Relaxed structures: Ga2SeSTe

In Ga2SeSTe, every Ga atom was replaced by Al or Sb. Each began in the structure of Ga2SeSTe, and the atoms and the lattice relaxed within its symmetry.

Ga2SeSTe (Cc), relaxed in vdW-DF3-opt1 (Quantum ESPRESSO):
{"group": "Cc", "cell": {"a": 10.152, "b": 10.097, "c": 7.11, "beta": 133.31}, "sites": [["Ga", "4a", 0.2646, 0.4859, 0.5023], ["Ga", "4a", 0.4899, 0.2624, 0.5027], ["S", "4a", 0.4666, 0.4936, 0.4442], ["Se", "4a", 0.2318, 0.2424, 0.4699], ["Te", "4a", 0.4726, 0.1241, 0.1816]]}

Ga2SeSTe (Cc), relaxed in HISS (our DFT code):
{"group": "Cc", "cell": {"a": 10.216, "b": 10.166, "c": 7.19, "beta": 133.02}, "sites": [["Ga", "4a", 0.2659, 0.4863, 0.5033], ["Ga", "4a", 0.4888, 0.2632, 0.5028], ["S", "4a", 0.4584, 0.4901, 0.4343], ["Se", "4a", 0.2291, 0.2469, 0.4584], ["Te", "4a", 0.4832, 0.1252, 0.202]]}

Al2SeSTe (Cc), relaxed in vdW-DF3-opt1 (Quantum ESPRESSO):
{"group": "Cc", "cell": {"a": 10.125, "b": 10.07, "c": 7.107, "beta": 133.34}, "sites": [["Al", "4a", 0.2671, 0.4845, 0.5029], ["Al", "4a", 0.4878, 0.2647, 0.5023], ["S", "4a", 0.4644, 0.4929, 0.4415], ["Se", "4a", 0.231, 0.2429, 0.4677], ["Te", "4a", 0.475, 0.1247, 0.1864]]}

Sb2SeSTe (Cc), relaxed in PBEsol (our DFT code):
{"group": "Cc", "cell": {"a": 6.604, "b": 13.032, "c": 7.475, "beta": 116.08}, "sites": [["S", "4a", 0.1851, 0.4073, 0.4976], ["Sb", "4a", 0.4285, 0.2577, 0.6814], ["Sb", "4a", 0.4938, 0.4819, 0.4136], ["Se", "4a", 0.2819, 0.1024, 0.2512], ["Te", "4a", 0.4354, 0.3202, 0.0555]]}

Sb2SeSTe (Cc), relaxed in vdW-DF3-opt1 (Quantum ESPRESSO):
{"group": "Cc", "cell": {"a": 6.446, "b": 13.218, "c": 7.524, "beta": 114.84}, "sites": [["S", "4a", 0.0685, 0.1561, 0.9962], ["Sb", "4a", 0.0058, 0.009, 0.1829], ["Sb", "4a", 0.1698, 0.2698, 0.4186], ["Se", "4a", 0.2062, 0.3512, 0.7501], ["Te", "4a", 0.3743, 0.0726, 0.5514]]}

Sb2SeSTe (Cc), relaxed in LDA (CP2K) (doubtful: it relaxed to a cell whose proportions differ from the given one's by over 8%):
{"group": "Cc", "cell": {"a": 6.313, "b": 13.084, "c": 7.433, "beta": 114.36}, "sites": [["S", "4a", 0.0721, 0.1564, 0.9978], ["Sb", "4a", 0.0066, 0.0075, 0.1838], ["Sb", "4a", 0.1665, 0.2692, 0.4157], ["Se", "4a", 0.2019, 0.3499, 0.7498], ["Te", "4a", 0.3774, 0.0726, 0.5521]]}

Al2SeSTe (Cc), held on the lattice of Ga2SeSTe, relaxed in r2SCAN (our DFT code):
{"group": "Cc", "cell": {"a": 10.26, "b": 10.212, "c": 7.216, "beta": 133.17}, "sites": [["Al", "4a", 0.268, 0.4843, 0.503], ["Al", "4a", 0.4865, 0.2659, 0.5016], ["S", "4a", 0.4579, 0.4904, 0.4336], ["Se", "4a", 0.2289, 0.2465, 0.4583], ["Te", "4a", 0.484, 0.1253, 0.2044]]}

Al2SeSTe (Cc), held on the lattice of Ga2SeSTe, relaxed in PBEsol (our DFT code):
{"group": "Cc", "cell": {"a": 10.155, "b": 10.1, "c": 7.117, "beta": 133.1}, "sites": [["Al", "4a", 0.267, 0.484, 0.5025], ["Al", "4a", 0.4868, 0.2646, 0.5016], ["S", "4a", 0.4623, 0.492, 0.4387], ["Se", "4a", 0.2299, 0.2434, 0.4649], ["Te", "4a", 0.4794, 0.1247, 0.1931]]}

Al2SeSTe (Cc), held on the lattice of Ga2SeSTe, relaxed in vdW-DF3-opt1 (Quantum ESPRESSO):
{"group": "Cc", "cell": {"a": 10.152, "b": 10.097, "c": 7.11, "beta": 133.31}, "sites": [["Al", "4a", 0.2671, 0.4844, 0.5027], ["Al", "4a", 0.4876, 0.2648, 0.5021], ["S", "4a", 0.4638, 0.4925, 0.4411], ["Se", "4a", 0.2311, 0.2433, 0.4674], ["Te", "4a", 0.4759, 0.1247, 0.1875]]}

Al2SeSTe (Cc), held on the lattice of Ga2SeSTe, relaxed in HSE06 (our DFT code):
{"group": "Cc", "cell": {"a": 10.288, "b": 10.241, "c": 7.241, "beta": 133.02}, "sites": [["Al", "4a", 0.2678, 0.4844, 0.5033], ["Al", "4a", 0.4864, 0.2657, 0.5013], ["S", "4a", 0.4562, 0.4896, 0.4317], ["Se", "4a", 0.2284, 0.2471, 0.4562], ["Te", "4a", 0.4865, 0.1253, 0.2083]]}
